Fe7Ru (P-6m2)

This crystal was derived from Ru (P63/mmc) by replacing 87.5% of the Ru by Fe in an ordered pattern.

Method
Our DFT code relaxed the cell in r2SCAN, with our DFT code's soft PAW datasets, plane waves to 500 eV, Gaussian smearing of 0.1 eV. A copy was also relaxed with PBEsol (our DFT code) and the machine-learned potential PET-OMat-S.

Computing times, on virtual CPUs of a shared Intel Xeon (Granite Rapids) server
Method | k-points | One run
r2SCAN (our DFT code) | 8×8×9 | 3.2 min on 1 CPU
r2SCAN (VASP) | 8×8×9 | not given
PBEsol (our DFT code) | 8×8×9 | 85 s on 1 CPU
SCAN (VASP) | 8×8×9 | not given
PET-OMat-S | n/a | under 1 s on 1 CPU
One run is the wall time to compute the 8-atom cell from scratch, at fixed geometry with those k-points, plus any analysis of its bands, orbitals and charges, which differs between methods.

The properties listed below are for a state with no moment on Fe. The density of states is a broadened average over interpolated bands, and can be 20% or more from the value at the Fermi level itself. A review of the runs doubts the formation energy from r2SCAN (our DFT code) and SCAN (VASP), as a missing or small moment may come from starting with too little spin, or none.

Structure
The crystal is hexagonal (P-6m2). Its primitive cell in fractional coordinates:
a, b, c = 4.957, 4.957, 3.901 Å; α, β, γ = 90°, 90°, 120°
Fe 0.3358 0.1679 0.25
Fe 0.8321 0.1679 0.25
Fe 0.8321 0.6642 0.25
Fe 0.1602 0.8398 0.75
Fe 0.6795 0.8398 0.75
Fe 0.6667 0.3333 0.75
Fe 0.1602 0.3205 0.75
Ru 0.3333 0.6667 0.25

Stability
At 0 K, PBEsol finds no imaginary vibration at the zone centre. In r2SCAN it is unstable against its elements.

Properties
Formation energy (eV/atom): r2SCAN gives 0.600, PBEsol gives 0.002, PET-OMat-S gives 0.082
Volume per atom (Å³): r2SCAN gives 10.38, PBEsol gives 10.31, PET-OMat-S gives 10.79
Bulk modulus (GPa): PBEsol gives 325, PET-OMat-S gives 113
Density of states at E_F (states/eV per atom): r2SCAN gives 1.08, PBEsol gives 1.11
Shear modulus (GPa): PBEsol gives 198, PET-OMat-S gives 121
Debye temperature from elasticity (K): PBEsol gives 679, PET-OMat-S gives 527

It has no band gap in r2SCAN, and the states at the Fermi level are mainly Fe d.